Computed properties of IrFeZn6 (Pmm2)

IrFeZn6 was built from IrCoZn6 (Pmm2) by replacing Co by Fe.

Method
The DFT code relaxed the cell in r2SCAN, with the DFT code's soft PAW datasets, plane waves to 500 eV, Gaussian smearing of 0.1 eV. A copy was also relaxed with the hybrid HSE06 and PBEsol.

Computing times, on virtual CPUs of a shared Intel Xeon server
Method | k-points | One run
r2SCAN | 8×7×8 | 2.2 min on 4 CPUs
PBEsol | 8×7×8 | 1.9 min on 2 CPUs
r2SCAN+rVV10 | 8×7×8 | 2 min on 2 CPUs
HISS | 7×6×7 | 2.7 min on 8 CPUs
HSE06 | 7×6×7 | 3.4 min on 8 CPUs
One run is the wall time to compute the 8-atom cell from scratch, at fixed geometry with those k-points, plus any analysis of its bands, orbitals and charges, which differs between methods.

r2SCAN tends to overstate a metal's moments. HSE06 tends to make a metal's bands too wide and its moments too large, so a GGA is often nearer to measurement. The density of states is a broadened average over interpolated bands, and can be 20% or more from the value at the Fermi level itself. Bulk IrFeZn6 was computed with parallel spins. At its relaxed geometry under PBEsol, the lower of two antiparallel starts ends about 105 meV per magnetic atom lower, so the moment, gap and stability given are not the ground state's. That test may not hold for r2SCAN, which finds much larger moments.

Properties
Property | r2SCAN | HSE06 | PBEsol
Formation energy (eV/atom) | −0.085 | −0.113 | −0.071
Spin moment per atom (μB) | 0.30 | 0.34 | 0.23
Volume per atom (Å³) | 13.48 | 14.08 | 13.11
Bulk modulus (GPa) | 133 | n/a | 139
Density of states at E_F (states/eV per atom) | 0.37 | 0.27 | 0.58

It has no band gap in r2SCAN, and the states at the Fermi level are mainly Fe d and Zn p. It has none in HISS or HSE06 either.

Stability
At 0 K, PBEsol finds no imaginary vibration at the zone centre.

Structure
Orthorhombic, Pmm2 (No. 25), with a = 4.264 Å, b = 5.225 Å, c = 4.839 Å
Fe 1a (0, 0, 0.018)
Zn 1b (0, 1/2, 0.009), 1c (1/2, 0, 0.311), 2g (0, 0.246, 0.509), 2h (1/2, 0.252, 0.821)
Ir 1d (1/2, 1/2, 0.322)